Relaxed structures: Ag2Cl3

In Ag2Cl3, every Ag atom was replaced by Li, Na, Cu or Au. Each began in the structure of Ag2Cl3, and the atoms and the lattice relaxed within its symmetry.

Ag2Cl3 (R-3c), unstable to distortion according to a learned potential, relaxed in LDA (GPAW):
{"group": "R-3c", "cell": {"a": 6.434, "c": 17.497}, "sites": [["Ag", "12c", 0, 0, 0.1594], ["Cl", "18e", 0, 0.3234, 0.75]]}

Li2Cl3 (R-3c), unstable to distortion according to a learned potential, relaxed in LDA (GPAW):
{"group": "R-3c", "cell": {"a": 5.633, "c": 18.653}, "sites": [["Cl", "18e", 0, 0.3311, 0.75], ["Li", "12c", 0, 0, 0.1643]]}

Na2Cl3 (R-3c), unstable to distortion according to a learned potential, relaxed in LDA (GPAW):
{"group": "R-3c", "cell": {"a": 7.305, "c": 14.009}, "sites": [["Cl", "18e", 0, 0.2862, 0.25], ["Na", "12c", 0, 0, 0.1262]]}

Li2Cl3 (R-3c), held on the lattice of Ag2Cl3, relaxed in LDA (GPAW):
{"group": "R-3c", "cell": {"a": 6.434, "c": 17.496}, "sites": [["Cl", "18e", 0, 0.3156, 0.25], ["Li", "12c", 0, 0, 0.153]]}
